Relaxed structures: CaTaPd6

In CaTaPd6, one Pd atom in 24 (next to 4 Ca and 8 Pd) was replaced by Cu or In. All runs used one cell of 32 atoms, in which the atoms and the lattice relaxed.

CaTaPd6 (P4/mmm), relaxed in HSE06:
{"group": "P4/mmm", "cell": {"a": 3.996, "c": 8.073}, "sites": [["Ca", "1a", 0, 0, 0], ["Pd", "1c", 0.5, 0.5, 0], ["Pd", "1d", 0.5, 0.5, 0.5], ["Pd", "4i", 0, 0.5, 0.2706], ["Ta", "1b", 0, 0, 0.5]]}

Cu substituting for Pd (next to 4 Ca and 8 Pd) in CaTaPd6 (P4/mmm), 1 in 24, relaxed in r2SCAN:
{"group": "I4/mmm", "cell": {"a": 8.004, "c": 15.964}, "sites": [["Ca", "8h", 0.2479, 0.2479, 0.5], ["Cu", "2a", 0, 0, 0], ["Pd", "2b", 0, 0, 0.5], ["Pd", "4c", 0, 0.5, 0], ["Pd", "4d", 0, 0.5, 0.25], ["Pd", "4e", 0, 0, 0.2489], ["Pd", "16n", 0, 0.2496, 0.1325], ["Pd", "16n", 0, 0.2497, 0.3654], ["Ta", "8f", 0.25, 0.25, 0.25]]}

Cu substituting for Pd (next to 4 Ca and 8 Pd) in CaTaPd6 (P4/mmm), 1 in 24, relaxed in PBEsol:
{"group": "I4/mmm", "cell": {"a": 7.943, "c": 15.848}, "sites": [["Ca", "8h", 0.2482, 0.2482, 0.5], ["Cu", "2a", 0, 0, 0], ["Pd", "2b", 0, 0, 0.5], ["Pd", "4c", 0, 0.5, 0], ["Pd", "4d", 0, 0.5, 0.25], ["Pd", "4e", 0, 0, 0.249], ["Pd", "16n", 0, 0.2497, 0.132], ["Pd", "16n", 0, 0.2498, 0.3661], ["Ta", "8f", 0.25, 0.25, 0.25]]}

Cu substituting for Pd (next to 4 Ca and 8 Pd) in CaTaPd6 (P4/mmm), 1 in 24, relaxed in HSE06:
{"group": "I4/mmm", "cell": {"a": 8.006, "c": 16.004}, "sites": [["Ca", "8h", 0.2472, 0.2472, 0.5], ["Cu", "2a", 0, 0, 0], ["Pd", "2b", 0, 0, 0.5], ["Pd", "4c", 0, 0.5, 0], ["Pd", "4d", 0, 0.5, 0.25], ["Pd", "4e", 0, 0, 0.2487], ["Pd", "16n", 0, 0.2496, 0.3646], ["Pd", "16n", 0, 0.25, 0.1332], ["Ta", "8f", 0.25, 0.25, 0.25]]}

In substituting for Pd (next to 4 Ca and 8 Pd) in CaTaPd6 (P4/mmm), 1 in 24, relaxed in r2SCAN:
{"group": "I4/mmm", "cell": {"a": 8.083, "c": 15.859}, "sites": [["Ca", "8h", 0.2374, 0.2374, 0], ["In", "2b", 0, 0, 0.5], ["Pd", "2a", 0, 0, 0], ["Pd", "4c", 0, 0.5, 0], ["Pd", "4d", 0, 0.5, 0.25], ["Pd", "4e", 0, 0, 0.2529], ["Pd", "16n", 0, 0.2493, 0.1362], ["Pd", "16n", 0, 0.2525, 0.3684], ["Ta", "8f", 0.25, 0.25, 0.25]]}

In substituting for Pd (next to 4 Ca and 8 Pd) in CaTaPd6 (P4/mmm), 1 in 24, relaxed in PBEsol:
{"group": "I4/mmm", "cell": {"a": 8.017, "c": 15.756}, "sites": [["Ca", "8h", 0.2379, 0.2379, 0.5], ["In", "2a", 0, 0, 0], ["Pd", "2b", 0, 0, 0.5], ["Pd", "4c", 0, 0.5, 0], ["Pd", "4d", 0, 0.5, 0.25], ["Pd", "4e", 0, 0, 0.2472], ["Pd", "16n", 0, 0.2492, 0.3646], ["Pd", "16n", 0, 0.2526, 0.1312], ["Ta", "8f", 0.25, 0.25, 0.25]]}

In substituting for Pd (next to 4 Ca and 8 Pd) in CaTaPd6 (P4/mmm), 1 in 24, relaxed in HSE06:
{"group": "I4/mmm", "cell": {"a": 8.084, "c": 15.868}, "sites": [["Ca", "8h", 0.2368, 0.2368, 0], ["In", "2b", 0, 0, 0.5], ["Pd", "2a", 0, 0, 0], ["Pd", "4c", 0, 0.5, 0], ["Pd", "4d", 0, 0.5, 0.25], ["Pd", "4e", 0, 0, 0.2529], ["Pd", "16n", 0, 0.2493, 0.1369], ["Pd", "16n", 0, 0.2521, 0.3681], ["Ta", "8f", 0.25, 0.25, 0.25]]}
